Computed properties of CaMgGe (P63mc)

CaMgGe was built from CaMgSn (P63mc) by replacing Sn by Ge.

Method
PBEsol: plane-wave DFT (our DFT code), gave the structure
PET-OMAD-S: machine-learned potential, relaxed for itself
r2SCAN: meta-GGA DFT (our DFT code), relaxed for itself

Computing times, on virtual CPUs of a shared Intel Xeon server
Method | k-points | One run
PBEsol (our DFT code) | 9×9×5 | 42 s on 1 CPU
r2SCAN (our DFT code) | 9×9×5 | 65 s on 1 CPU
rMS-RPBEl (VASP) | 9×9×5 | not given
HSE06 (VASP) | 8×8×6 | not given
PET-OMAD-S | n/a | under 1 s on 1 CPU
One run is the wall time to compute the 6-atom cell from scratch, at fixed geometry with those k-points, plus any analysis of its bands, orbitals and charges, which differs between methods. HSE06 (VASP) takes its exact exchange from every second k-point along each axis.

Properties
Property | PBEsol | PET-OMAD-S | r2SCAN
Formation energy (eV/atom) | −0.534 | −0.541 | −0.581
Volume per atom (Å³) | 22.68 | 22.69 | 23.27
Bulk modulus (GPa) | 45 | 44 | n/a
Shear modulus (GPa) | 37 | 36 | n/a
Debye temperature from elasticity (K) | 385 | 378 | n/a
Highest TO phonon at Γ (cm⁻¹) | 284 | 282 | n/a

It has no band gap in PBEsol. It has none in HSE06 either. Local-orbital optB88-vdW in the program CP2K has no result, as it failed a test of convergence.

Stability
At 0 K, PBEsol finds no imaginary vibration at the zone centre.

Structure
The crystal is hexagonal (P63mc). Its primitive cell in JSON:
{"lattice_angstrom": [[4.617, 0.0, 0.0], [-2.3085, 3.9985, 0.0], [0.0, 0.0, 7.3722]], "species": ["Mg", "Mg", "Ca", "Ca", "Ge", "Ge"], "fractional": [[0.3333, 0.6667, 0.2164], [0.6667, 0.3333, 0.7164], [0.0, 0.0, 0.9928], [0.0, 0.0, 0.4928], [0.3333, 0.6667, 0.7923], [0.6667, 0.3333, 0.2923]]}